Relaxed structures: Pb2SSe

The crystal structure of Pb2SSe was changed from R-3m to P4/mmm or Cm. The composition was held, and the atoms and the lattice relaxed within each structure's symmetry.

Pb2SSe (R-3m), started as R-3m, relaxed in BLYP (SIESTA):
{"group": "R-3m", "cell": {"a": 4.44, "c": 21.761}, "sites": [["Pb", "6c", 0, 0, 0.247], ["S", "3b", 0, 0, 0.5], ["Se", "3a", 0, 0, 0]]}

Pb2SSe (P4/mmm), relaxed in r2SCAN (VASP):
{"group": "P4/mmm", "cell": {"a": 4.296, "c": 6.096}, "sites": [["Pb", "1a", 0, 0, 0], ["Pb", "1d", 0.5, 0.5, 0.5], ["S", "1b", 0, 0, 0.5], ["Se", "1c", 0.5, 0.5, 0]]}

Pb2SSe (P4/mmm), relaxed in BLYP (SIESTA):
{"group": "P4/mmm", "cell": {"a": 4.439, "c": 6.301}, "sites": [["Pb", "1a", 0, 0, 0], ["Pb", "1d", 0.5, 0.5, 0.5], ["S", "1b", 0, 0, 0.5], ["Se", "1c", 0.5, 0.5, 0]]}
